Orthorhombic Fe2CoPt3 from first principles

The starting structure is a calculated one from the Alexandria database (agm005707674).

Structure relaxed by r2SCAN in the program VASP. Also run on that structure: vdW-DF2 (VASP). Relaxed separately: PBEsol (VASP) and the machine-learned potential PET-OMat-S.

Computing times, on virtual CPUs of a shared AMD EPYC server
Method | k-points | One run
r2SCAN (VASP) | 10×10×5 | not given
r2SCAN (GPAW) | 10×10×5 | 67 min on 8 CPUs
PBEsol (VASP) | 10×10×5 | not given
vdW-DF2 (VASP) | 10×10×5 | not given
PET-OMat-S | n/a | under 1 s on 1 CPU
PBEsol+DMFT (w2dynamics) | 10×10×4 | not given
One run is the wall time to compute the 12-atom cell from scratch, at fixed geometry with those k-points, plus any analysis of its bands, orbitals and charges, which differs between methods. DMFT's k-points and times are for primitive cells, which can have fewer atoms, and one run covers its bands and all the iterations of its loop.

r2SCAN tends to overstate a metal's moments. vdW-DF2 is the second nonlocal van der Waals functional, made for molecules. The density of states is a broadened average over interpolated bands, and can be 20% or more from the value at the Fermi level itself. The spins were started parallel, and another order may lie lower.

Property | r2SCAN | PBEsol | PET-OMat-S | vdW-DF2
Formation energy (eV/atom) | −0.292 | −0.164 | −0.195 | n/a
Spin moment per atom (μB) | 1.58 | 1.46 | n/a | 1.41
Volume per atom (Å³) | 13.74 | 13.26 | 13.82 | n/a
Bulk modulus (GPa) | n/a | n/a | 173 | n/a
Density of states within 0.4 eV of E_F (states/eV per atom) | 0.64 | 0.92 | n/a | 0.97

It has no band gap in r2SCAN, and the states at the Fermi level are mainly Fe d, Co d and Pt d. The force field EAM disagrees on the bulk modulus, giving 220 GPa. Dynamical mean-field theory (PBEsol+DMFT in w2dynamics; U = 7.3 eV and J = 0.88 eV on Co d; U = 6.6 eV and J = 0.82 eV on Fe d) describes the paramagnet at 600 K. Such results depend on U and J. The paramagnet is a bad metal, in which d electrons of Fe scatter too strongly to form quasiparticles, so it has no mass enhancement. It has unscreened d moments of up to 2.7 μB.

At 0 K, PET-OMat-S finds no imaginary vibration in a supercell of 48 atoms.

Orthorhombic, Cmmm (No. 65), with a = 3.830 Å, b = 11.546 Å, c = 7.458 Å
Fe 2a (0, 0, 0), 2d (0, 0, 1/2), 4i (0, 0.3338, 0)
Co 4j (0, 0.3314, 1/2)
Pt 4l (0, 1/2, 0.252), 8n (0, 0.1668, 0.252)